Crystal record: Mn2CuTa2O8 (P-1)

The starting structure is that of Cu3Nb2O8 (P-1), with the Cu on one of its sites replaced by Mn, and Nb replaced by Ta.

VASP relaxed the atoms and the lattice in PBE+U, with PBE PAW potentials (O, Mn_pv, Cu, Ta_pv), a 520 eV cutoff, Gaussian smearing of 0.05 eV, U = 3.9 eV on Mn d and 5×5×2 k-points along the computed cell's own vectors. r2SCAN was run once at that geometry, with no U, from the same starting spins. The spins are collinear and spin–orbit coupling is left out, so no moment has an orbital part. An atom's moment is the part within a sphere round it, so the atoms' moments needn't add up to the cell's. In a test, such moments on V to Ni lay typically 0.2 to 0.4 μB from measured ordered moments. In a test, a search of spin orders like the one below ended with antiparallel spins for three in four known antiferromagnets, and with parallel ones for seven in eight ferromagnets.

Computing times, on virtual CPUs of a shared server
Method | k-points | Work | Runs | Total CPU time
PBE+U (VASP) | 5×5×2 | 1 cell of 26 atoms, relaxed | 8 | 5.6 h
r2SCAN (VASP) | 5×5×2 | 1 cell of 26 atoms, fixed geometry | 1 | 97 min
A total includes any relaxation, mostly from another method's geometry, and further runs for band edges, spin states, other properties or references, whose cells and meshes can differ.

The PBE+U formation energy is against the pure elements, each relaxed by the same method but with no U on Mn. It includes the fitted corrections of Wang et al. (2021) that the Materials Project uses: −0.687 eV for each O and −1.668 eV for each Mn. In a test on known compounds, such values lay typically 0.05 eV per atom from measured enthalpies, and over 0.18 in one case of ten. It doesn't show whether the crystal is stable against other compounds.

The crystal is triclinic (P-1). Its 26-atom cell in JSON:
{"lattice_angstrom": [[5.4015, -0.166, -0.0591], [2.088, 5.1087, 0.0081], [-0.4975, -1.9514, 11.7631]], "species": ["O", "O", "O", "O", "O", "O", "O", "O", "O", "O", "O", "O", "O", "O", "O", "O", "Mn", "Mn", "Mn", "Mn", "Cu", "Cu", "Ta", "Ta", "Ta", "Ta"], "fractional": [[0.7617, 0.8408, 0.047], [0.2383, 0.6592, 0.453], [0.7584, 0.3413, 0.0844], [0.2416, 0.1587, 0.4156], [0.6152, 0.5796, 0.3098], [0.3848, 0.9204, 0.1902], [0.8499, 0.9709, 0.2934], [0.1501, 0.5291, 0.2066], [0.7617, 0.3408, 0.547], [0.2383, 0.1592, 0.953], [0.7584, 0.8413, 0.5844], [0.2416, 0.6587, 0.9156], [0.6152, 0.0796, 0.8098], [0.3848, 0.4204, 0.6902], [0.8499, 0.4709, 0.7934], [0.1501, 0.0291, 0.7066], [0.5672, 0.2789, 0.3919], [0.4328, 0.2211, 0.1081], [0.5672, 0.7789, 0.8919], [0.4328, 0.7211, 0.6081], [0.0, 0.0, 0.0], [0.0, 0.5, 0.5], [0.7743, 0.6501, 0.1773], [0.2257, 0.8499, 0.3227], [0.7743, 0.1501, 0.6773], [0.2257, 0.3499, 0.8227]]}

Spin moments in μB, in the same order of atoms:
PBE+U: 0.03 −0.03 0.05 −0.05 0.00 0.00 0.00 0.00 −0.03 0.03 −0.05 0.05 0.00 0.00 0.00 0.00 4.58 −4.58 −4.58 4.58 0.56 −0.56 0.00 0.00 0.00 0.00
r2SCAN: 0.00 0.00 0.04 −0.04 0.02 −0.02 0.01 −0.01 0.00 0.00 −0.04 0.04 −0.02 0.02 −0.01 0.01 4.48 −4.48 −4.48 4.48 0.62 −0.62 −0.01 0.01 0.01 −0.01

Property | Method and value
Net spin moment of the 26-atom cell | PBE+U gives 0.00 μB, r2SCAN gives 0.00 μB
Formation energy | PBE+U gives −2.580 eV/atom
Volume | PBE+U gives 12.65 Å³ per atom

In PBE+U the state given has antiparallel spins that cancel, and a gap at the computed k-points. Its spins started with sizes of 5 μB on Mn and 1 μB on Cu. The cell was doubled to hold this order. The crystal was first relaxed from a start with parallel spins, and two other patterns of signs were then tried at that geometry. The lower lay 19 meV per atom of Cu or Mn below the first state, so it was relaxed in its turn and is the one given. The first had parallel spins, with a net moment of 22.00 μB for this cell. An order that wasn't tried may lie lower. The relaxation kept the symmetry of the atoms and their starting spins. Any distortions of under 0.02 Å were then averaged out.